Relaxed structures: Cs2ZnSeSO6

Biaxial strain was applied to Cs2ZnSeSO6 in the (0001) plane. Positive strain is tensile. The atoms and the rest of the lattice relaxed, so that the only stress is the imposed one.

Cs2ZnSeSO6 (R-3m), relaxed in PBEsol (VASP):
{"group": "R-3m", "cell": {"a": 5.522, "c": 41.957}, "sites": [["Cs", "6c", 0, 0, 0.1034], ["Cs", "6c", 0, 0, 0.3994], ["O", "18h", 0.009, 0.5045, 0.3662], ["O", "18h", 0.0356, 0.5178, 0.8644], ["S", "6c", 0, 0, 0.1828], ["Se", "6c", 0, 0, 0.3182], ["Zn", "3a", 0, 0, 0], ["Zn", "3b", 0, 0, 0.5]]}

Cs2ZnSeSO6 (R-3m), -0.5% biaxial strain in the (0001) plane, relaxed in PBEsol (VASP):
{"group": "R-3m", "cell": {"a": 5.494, "c": 42.23}, "sites": [["Cs", "6c", 0, 0, 0.1038], ["Cs", "6c", 0, 0, 0.399], ["O", "18h", 0.008, 0.504, 0.3661], ["O", "18h", 0.0345, 0.5172, 0.8643], ["S", "6c", 0, 0, 0.1827], ["Se", "6c", 0, 0, 0.3182], ["Zn", "3a", 0, 0, 0], ["Zn", "3b", 0, 0, 0.5]]}

Cs2ZnSeSO6 (R-3m), +0.5% biaxial strain in the (0001) plane, relaxed in PBEsol (VASP):
{"group": "R-3m", "cell": {"a": 5.549, "c": 41.706}, "sites": [["Cs", "6c", 0, 0, 0.1032], ["Cs", "6c", 0, 0, 0.3997], ["O", "18h", 0.01, 0.505, 0.3663], ["O", "18h", 0.0367, 0.5184, 0.8645], ["S", "6c", 0, 0, 0.1828], ["Se", "6c", 0, 0, 0.3181], ["Zn", "3a", 0, 0, 0], ["Zn", "3b", 0, 0, 0.5]]}

Cs2ZnSeSO6 (R-3m), +1% biaxial strain in the (0001) plane, relaxed in PBEsol (VASP):
{"group": "R-3m", "cell": {"a": 5.577, "c": 41.484}, "sites": [["Cs", "6c", 0, 0, 0.1029], ["Cs", "6c", 0, 0, 0.3999], ["O", "18h", 0.011, 0.5055, 0.3664], ["O", "18h", 0.0379, 0.5189, 0.8646], ["S", "6c", 0, 0, 0.1828], ["Se", "6c", 0, 0, 0.3181], ["Zn", "3a", 0, 0, 0], ["Zn", "3b", 0, 0, 0.5]]}

Cs2ZnSeSO6 (R-3m), +1% biaxial strain in the (0001) plane, other dimensions held, relaxed in PBEsol (VASP):
{"group": "R-3m", "cell": {"a": 5.577, "c": 41.956}, "sites": [["Cs", "6c", 0, 0, 0.1035], ["Cs", "6c", 0, 0, 0.3993], ["O", "18h", 0.011, 0.5055, 0.3661], ["O", "18h", 0.0379, 0.5189, 0.8643], ["S", "6c", 0, 0, 0.1827], ["Se", "6c", 0, 0, 0.3182], ["Zn", "3a", 0, 0, 0], ["Zn", "3b", 0, 0, 0.5]]}
